Relaxed structures: PtPdSi2

In PtPdSi2, every Pt atom was replaced by Ni or Ru. Each began in the structure of PtPdSi2, and the atoms and the lattice relaxed within its symmetry.

RuPdSi2 (Pmn21), relaxed in r2SCAN (VASP):
{"group": "Pmn2_1", "cell": {"a": 3.113, "b": 5.586, "c": 6.429}, "sites": [["Pd", "2a", 0, 0.2523, 0.7005], ["Ru", "2a", 0, 0.7521, 0.7983], ["Si", "2a", 0, 0.4291, 0.0568], ["Si", "2a", 0, 0.9388, 0.4444]]}

NiPdSi2 (Pmn21), held on the lattice of PtPdSi2, relaxed in PBE (VASP):
{"group": "Pmn2_1", "cell": {"a": 3.58, "b": 5.62, "c": 6.049}, "sites": [["Ni", "2a", 0, 0.7475, 0.8006], ["Pd", "2a", 0, 0.2531, 0.6904], ["Si", "2a", 0, 0.4266, 0.0835], ["Si", "2a", 0, 0.9322, 0.4254]]}
